Relaxed structures: ZrS3

Sheets with different numbers of (001) layers were taken from layered ZrS3, stacked as in the bulk. Each sheet stands free in vacuum, and its atoms and in-plane lattice relaxed.

A sheet of ZrS3 (P21/m), 1 layer, relaxed in r2SCAN+D3(BJ) (VASP):
8
Lattice="3.6321 0 0 0 5.1453 0 0 0 18.9443" pbc="T T F"
S 0.908 0.815 6.518
S 0.908 2.876 6.518
Zr 2.724 1.845 8.089
S 2.724 4.418 8.988
S 0.908 1.845 9.956
Zr 0.908 4.418 10.855
S 2.724 0.303 12.426
S 2.724 3.388 12.426

A sheet of ZrS3 (P21/m), 1 layer, relaxed in rev-vdW-DF2 (VASP):
8
Lattice="3.6228 0 0 0 5.1364 0 0 0 18.9443" pbc="T T F"
S 0.906 0.798 6.516
S 0.906 2.886 6.516
Zr 2.717 1.842 8.087
S 2.717 4.41 8.981
S 0.906 1.842 9.963
Zr 0.906 4.41 10.857
S 2.717 0.318 12.429
S 2.717 3.366 12.429

A sheet of ZrS3 (P21/m), 1 layer, relaxed in LDA (CP2K):
8
Lattice="3.568 0 0 0 5.0359 0 0 0 18.9443" pbc="T T F"
S 0.892 0.771 6.566
S 0.892 2.842 6.566
Zr 2.676 1.806 8.107
S 2.676 4.324 8.981
S 0.892 1.806 9.963
Zr 0.892 4.324 10.837
S 2.676 0.324 12.379
S 2.676 3.289 12.379

A sheet of ZrS3 (P21/m), 2 layers, relaxed in r2SCAN+D3(BJ) (VASP):
16
Lattice="3.6321 0 0 0 5.1393 0 0 0 27.8536" pbc="T T F"
S 0.908 0.817 6.505
S 0.908 2.878 6.506
Zr 2.724 1.847 8.076
S 2.724 4.417 8.975
S 0.908 1.846 9.944
Zr 0.908 4.416 10.842
S 2.724 0.291 12.426
S 2.724 3.372 12.393
S 0.908 1.942 15.428
S 0.908 4.001 15.46
Zr 2.724 2.957 17.012
S 2.724 0.388 17.91
S 0.908 2.956 18.879
Zr 0.908 0.387 19.777
S 2.724 1.416 21.349
S 2.724 4.495 21.348

A sheet of ZrS3 (P21/m), 2 layers, relaxed in rev-vdW-DF2 (VASP):
16
Lattice="3.6236 0 0 0 5.1323 0 0 0 27.8536" pbc="T T F"
S 0.906 0.805 6.505
S 0.906 2.893 6.506
Zr 2.718 1.848 8.077
S 2.718 4.415 8.971
S 0.906 1.848 9.954
Zr 0.906 4.415 10.848
S 2.718 0.31 12.436
S 2.718 3.354 12.4
S 0.906 1.921 15.417
S 0.906 4.009 15.453
Zr 2.718 2.948 17.006
S 2.718 0.383 17.9
S 0.906 2.947 18.883
Zr 0.906 0.382 19.777
S 2.718 1.426 21.348
S 2.718 4.47 21.348

A sheet of ZrS3 (P21/m), 2 layers, relaxed in LDA (CP2K):
16
Lattice="3.5669 0 0 0 5.0348 0 0 0 27.8536" pbc="T T F"
S 0.892 0.78 6.664
S 0.892 2.851 6.663
Zr 2.675 1.816 8.206
S 2.675 4.334 9.08
S 0.892 1.815 10.062
Zr 0.892 4.334 10.937
S 2.675 0.314 12.501
S 2.675 3.281 12.458
S 0.892 1.875 15.353
S 0.892 3.942 15.395
Zr 2.675 2.889 16.917
S 2.675 0.373 17.791
S 0.892 2.889 18.774
Zr 0.892 0.373 19.648
S 2.675 1.409 21.189
S 2.675 4.372 21.19
